Relaxed structures: Zr2MoN3

A uniaxial stress strained Zr2MoN3 along [0001]. Positive strain is tensile. Indices refer to the conventional cell of the ordered crystal (P-3m1). On the cubic axes of the simpler crystal in which Zr and Mo aren't told apart, [0001] is of the type <111>. The atoms and the rest of the lattice relaxed, so that the only stress is the imposed one.

Zr2MoN3 (P-3m1), unstable to distortion according to a learned potential, relaxed in PBEsol (GPAW):
{"group": "P-3m1", "cell": {"a": 3.18, "c": 7.571}, "sites": [["Mo", "1b", 0, 0, 0.5], ["N", "1a", 0, 0, 0], ["N", "2d", "1/3", "2/3", 0.6573], ["Zr", "2d", "1/3", "2/3", 0.1764]]}

Zr2MoN3 (P-3m1), -0.8% uniaxial strain along [0001], relaxed in PBEsol (GPAW):
{"group": "P-3m1", "cell": {"a": 3.19, "c": 7.51}, "sites": [["Mo", "1b", 0, 0, 0.5], ["N", "1a", 0, 0, 0], ["N", "2d", "1/3", "2/3", 0.6573], ["Zr", "2d", "1/3", "2/3", 0.177]]}

Zr2MoN3 (P-3m1), -1.6% uniaxial strain along [0001], relaxed in PBEsol (GPAW):
{"group": "P-3m1", "cell": {"a": 3.199, "c": 7.45}, "sites": [["Mo", "1b", 0, 0, 0.5], ["N", "1a", 0, 0, 0], ["N", "2d", "1/3", "2/3", 0.6572], ["Zr", "2d", "1/3", "2/3", 0.1777]]}

Zr2MoN3 (P-3m1), -2.4% uniaxial strain along [0001], relaxed in PBEsol (GPAW):
{"group": "P-3m1", "cell": {"a": 3.209, "c": 7.389}, "sites": [["Mo", "1b", 0, 0, 0.5], ["N", "1a", 0, 0, 0], ["N", "2d", "1/3", "2/3", 0.6571], ["Zr", "2d", "1/3", "2/3", 0.1783]]}

Zr2MoN3 (P-3m1), -2.4% uniaxial strain along [0001], other dimensions held, relaxed in PBEsol (GPAW):
{"group": "P-3m1", "cell": {"a": 3.18, "c": 7.389}, "sites": [["Mo", "1b", 0, 0, 0.5], ["N", "1a", 0, 0, 0], ["N", "2d", "1/3", "2/3", 0.657], ["Zr", "2d", "1/3", "2/3", 0.1774]]}
